Magnetic moments of ZrCrTl (P63/mmc)

The starting structure is that of YCoSn (Pnma), with Co replaced by Cr, Y replaced by Zr, and Sn replaced by Tl.

Method
VASP relaxed the atoms and the lattice in PBE, with PBE PAW potentials (Cr_pv, Zr_sv, Tl_d), a 520 eV cutoff, Gaussian smearing of 0.1 eV and 4×6×3 k-points along the computed cell's own vectors. The spins are collinear and spin–orbit coupling is left out, so no moment has an orbital part. An atom's moment is the part within a sphere round it, so the atoms' moments needn't add up to the cell's. In a test, such moments on V to Ni lay typically 0.2 to 0.4 μB from measured ordered moments. In a test, a search of spin orders like the one below ended with antiparallel spins for three in four known antiferromagnets, and with parallel ones for seven in eight ferromagnets.

Computing times, on virtual CPUs of a shared Intel Xeon server
Method | k-points | Work | Runs | Total CPU time
PBE (VASP) | 4×6×3 | 1 cell of 12 atoms, relaxed | 8 | 7.2 h
A total includes any relaxation, mostly from another method's geometry, and further runs for band edges, spin states, other properties or references, whose cells and meshes can differ.

The atoms moved far, or the cell changed much in shape, as it relaxed. So its bonds may not be those of the starting structure. The PBE formation energy is against the pure elements, each relaxed by the same method, and has no fitted corrections. In a test on known compounds, such values lay typically 0.05 eV per atom from measured enthalpies, and over 0.18 in one case of ten.

Structure
The crystal is hexagonal (P63/mmc). Its 12-atom cell in JSON:
{"lattice_angstrom": [[6.0856, 0.0, 0.0], [0.0, 4.8029, 0.0], [0.0, 0.0, 8.3189]], "species": ["Cr", "Cr", "Cr", "Cr", "Zr", "Zr", "Zr", "Zr", "Tl", "Tl", "Tl", "Tl"], "fractional": [[0.25, 0.25, 0.5833], [0.75, 0.25, 0.9167], [0.75, 0.75, 0.4167], [0.25, 0.75, 0.0833], [0.0, 0.25, 0.25], [0.5, 0.25, 0.25], [0.0, 0.75, 0.75], [0.5, 0.75, 0.75], [0.75, 0.25, 0.5833], [0.25, 0.25, 0.9167], [0.25, 0.75, 0.4167], [0.75, 0.75, 0.0833]]}

Spin moments in μB, in the same order of atoms:
PBE: 3.26 −3.26 −3.26 3.26 0.00 0.00 0.00 0.00 0.00 0.00 0.00 0.00

Results
Net spin moment of the 12-atom cell: PBE gives 0.00 μB
Formation energy: PBE gives 0.230 eV/atom
Volume: PBE gives 20.26 Å³ per atom

In PBE the state given has antiparallel spins that cancel, and no gap or one of under 0.1 eV. Its spins started with sizes of 3 μB on Cr. The crystal was first relaxed from a start with parallel spins, and two other patterns of signs were then tried at that geometry. The lower lay 46 meV per atom of Cr below the first state, so it was relaxed in its turn and is the one given. The first had parallel spins, with a net moment of 11.72 μB for this cell. An order that wasn't tried may lie lower. The relaxation kept the symmetry of the atoms and their starting spins. Any distortions of under 0.02 Å were then averaged out. The crystal started in the space group Pnma and ended in P63/mmc. That change may belong to this one state at 0 K, and need not be seen in a sample.

As the formation energy is positive, the crystal is unstable against its elements in this method.